Relaxed structures: AlBN2

In AlBN2, every N atom was replaced by P or As. Each began in the structure of AlBN2, and the atoms and the lattice relaxed within its symmetry.

AlBN2 (Amm2), unstable to distortion according to a learned potential, relaxed in PBE+D3(BJ) (VASP):
{"group": "Amm2", "cell": {"a": 6.725, "b": 2.76, "c": 14.996}, "sites": [["Al", "2a", 0, 0, 0.3104], ["Al", "2a", 0, 0, 0.6312], ["Al", "2b", 0.5, 0, 0.3618], ["B", "2a", 0, 0, 0.9722], ["B", "2b", 0.5, 0, 0.0365], ["B", "2b", 0.5, 0, 0.6875], ["N", "2a", 0, 0, 0.1972], ["N", "2a", 0, 0, 0.5148], ["N", "2a", 0, 0, 0.8785], ["N", "2b", 0.5, 0, 0.1366], ["N", "2b", 0.5, 0, 0.4879], ["N", "2b", 0.5, 0, 0.7855]]}

AlBP2 (Amm2), unstable to distortion according to a learned potential, relaxed in PBE+D3(BJ) (VASP):
{"group": "Amm2", "cell": {"a": 6.789, "b": 3.475, "c": 18.991}, "sites": [["Al", "2a", 0, 0, 0.3258], ["Al", "2a", 0, 0, 0.6462], ["Al", "2b", 0.5, 0, 0.3468], ["B", "2a", 0, 0, 0.9896], ["B", "2b", 0.5, 0, 0.0203], ["B", "2b", 0.5, 0, 0.6703], ["P", "2a", 0, 0, 0.2125], ["P", "2a", 0, 0, 0.5306], ["P", "2a", 0, 0, 0.894], ["P", "2b", 0.5, 0, 0.1211], ["P", "2b", 0.5, 0, 0.472], ["P", "2b", 0.5, 0, 0.7707]]}

AlBAs2 (Amm2), unstable to distortion according to a learned potential, relaxed in PBE+D3(BJ) (VASP):
{"group": "Amm2", "cell": {"a": 6.905, "b": 3.652, "c": 19.816}, "sites": [["Al", "2a", 0, 0, 0.3279], ["Al", "2a", 0, 0, 0.6494], ["Al", "2b", 0.5, 0, 0.3443], ["As", "2a", 0, 0, 0.2146], ["As", "2a", 0, 0, 0.5339], ["As", "2a", 0, 0, 0.8949], ["As", "2b", 0.5, 0, 0.119], ["As", "2b", 0.5, 0, 0.4687], ["As", "2b", 0.5, 0, 0.7697], ["B", "2a", 0, 0, 0.9916], ["B", "2b", 0.5, 0, 0.0174], ["B", "2b", 0.5, 0, 0.6686]]}
